Relaxed structures: Co5Ag2Cu

The amount of Cd in Co5Ag2Cu was varied, by putting it in place of one Ag atom (next to 6 Ag and 6 Co) in cells of 32 and 16 atoms. In each cell the atoms and the lattice relaxed.

Co5Ag2Cu (P3m1), spin-polarized, relaxed in HSE06 (doubtful):
{"group": "P3m1", "cell": {"a": 2.737, "c": 17.186}, "sites": [["Ag", "1c", "2/3", "1/3", 0.198], ["Ag", "1c", "2/3", "1/3", 0.9271], ["Co", "1b", "1/3", "2/3", 0.0617], ["Co", "1b", "1/3", "2/3", 0.3348], ["Co", "1b", "1/3", "2/3", 0.5652], ["Co", "1c", "2/3", "1/3", 0.444], ["Co", "1c", "2/3", "1/3", 0.6748], ["Cu", "1b", "1/3", "2/3", 0.7945]]}

Cd substituting for Ag (next to 6 Ag and 6 Co) in Co5Ag2Cu (P3m1), 12.5% Cd, spin-polarized, relaxed in PBEsol:
{"group": "P3m1", "cell": {"a": 5.177, "c": 16.939}, "sites": [["Ag", "1a", 0, 0, 0.9278], ["Ag", "3d", 0.0001, 0.5, 0.9278], ["Ag", "3d", 0.5001, 0.0001, 0.1985], ["Cd", "1a", 0, 0, 0.1992], ["Co", "1a", 0, 0, 0.4461], ["Co", "1a", 0, 0, 0.6734], ["Co", "1b", "1/3", "2/3", 0.0631], ["Co", "1b", "1/3", "2/3", 0.3356], ["Co", "1b", "1/3", "2/3", 0.5628], ["Co", "3d", 0.0006, 0.5003, 0.4464], ["Co", "3d", 0.3333, 0.1667, 0.5627], ["Co", "3d", 0.3336, 0.1668, 0.0626], ["Co", "3d", 0.3358, 0.1679, 0.3361], ["Co", "3d", 0.5, 0.0001, 0.6734], ["Cu", "1b", "1/3", "2/3", 0.7923], ["Cu", "3d", 0.3334, 0.1667, 0.7923]]}

Cd substituting for Ag (next to 6 Ag and 6 Co) in Co5Ag2Cu (P3m1), 25% Cd, spin-polarized, relaxed in PBEsol:
16
Lattice="2.5972 0 0 -1.2986 2.2493 0 0 0 33.8094" pbc="T T T"
Co 0 1.5 1.018
Cd 1.299 0.75 3.357
Co 0 1.5 5.719
Co 1.299 0.75 7.583
Co 0 1.5 9.545
Co 1.299 0.75 11.417
Cu 0 1.5 13.424
Ag 1.299 0.75 15.707
Co 0 1.5 17.985
Ag 1.299 0.75 20.262
Co 0 1.5 22.559
Co 1.299 0.75 24.425
Co 0 1.5 26.391
Co 1.299 0.75 28.262
Cu 0 1.5 30.271
Ag 1.299 0.75 32.552
